Relaxed structures: MgZnTe2

In MgZnTe2, one Zn atom in 8 was replaced by Ag, In or Au. All runs used one cell of 32 atoms, in which the atoms and the lattice relaxed.

Ag substituting for Zn in MgZnTe2 (P-4m2), 1 in 8, relaxed in PBEsol (VASP):
{"group": "I-42m", "cell": {"a": 12.484, "c": 12.627}, "sites": [["Ag", "2a", 0, 0, 0], ["Mg", "16j", 0.0009, 0.2507, 0.7505], ["Te", "8i", 0.1233, 0.1233, 0.3818], ["Te", "8i", 0.1297, 0.1297, 0.881], ["Te", "16j", 0.1251, 0.3748, 0.1157], ["Zn", "2b", 0, 0, 0.5], ["Zn", "4c", 0, 0.5, 0], ["Zn", "8i", 0.248, 0.248, 0.498]]}

In substituting for Zn in MgZnTe2 (P-4m2), 1 in 8, relaxed in PBEsol (VASP):
{"group": "I-42m", "cell": {"a": 12.584, "c": 12.672}, "sites": [["In", "2a", 0, 0, 0], ["Mg", "16j", 0.0011, 0.2538, 0.252], ["Te", "8i", 0.1221, 0.1221, 0.3813], ["Te", "8i", 0.1379, 0.1379, 0.8739], ["Te", "16j", 0.1248, 0.375, 0.1152], ["Zn", "2b", 0, 0, 0.5], ["Zn", "4c", 0, 0.5, 0], ["Zn", "8i", 0.2439, 0.2439, 0.5005]]}

Au substituting for Zn in MgZnTe2 (P-4m2), 1 in 8, spin-polarized, relaxed in PBEsol (VASP):
{"group": "I-42m", "cell": {"a": 12.516, "c": 12.54}, "sites": [["Au", "2a", 0, 0, 0], ["Mg", "16j", 0.0003, 0.2502, 0.7522], ["Te", "8i", 0.1229, 0.1229, 0.3808], ["Te", "8i", 0.1295, 0.1295, 0.8841], ["Te", "16j", 0.1244, 0.374, 0.6162], ["Zn", "2b", 0, 0, 0.5], ["Zn", "4c", 0, 0.5, 0], ["Zn", "8i", 0.2466, 0.2466, 0.4986]]}
